Relaxed structures: TaNb2N5

In TaNb2N5, every N atom was replaced by P or As. Each began in the structure of TaNb2N5, and the atoms and the lattice relaxed within its symmetry.

TaNb2P5 (Cmc21), relaxed in r2SCAN (VASP):
{"group": "Cmc2_1", "cell": {"a": 4.955, "b": 10.618, "c": 10.837}, "sites": [["Nb", "4a", 0, 0.17, 0.0451], ["Nb", "4a", 0, 0.2561, 0.7505], ["P", "4a", 0, 0.0372, 0.6522], ["P", "4a", 0, 0.0399, 0.8457], ["P", "4a", 0, 0.2585, 0.2515], ["P", "4a", 0, 0.3872, 0.5447], ["P", "4a", 0, 0.3931, 0.9537], ["Ta", "4a", 0, 0.1654, 0.4566]]}

TaNb2As5 (Cmc21), relaxed in r2SCAN (VASP):
{"group": "Cmc2_1", "cell": {"a": 5.114, "b": 11.972, "c": 11.123}, "sites": [["As", "4a", 0, 0.0298, 0.8842], ["As", "4a", 0, 0.0308, 0.6143], ["As", "4a", 0, 0.3147, 0.2514], ["As", "4a", 0, 0.3521, 0.5765], ["As", "4a", 0, 0.3521, 0.9232], ["Nb", "4a", 0, 0.1806, 0.0662], ["Nb", "4a", 0, 0.2035, 0.7499], ["Ta", "4a", 0, 0.1807, 0.4345]]}
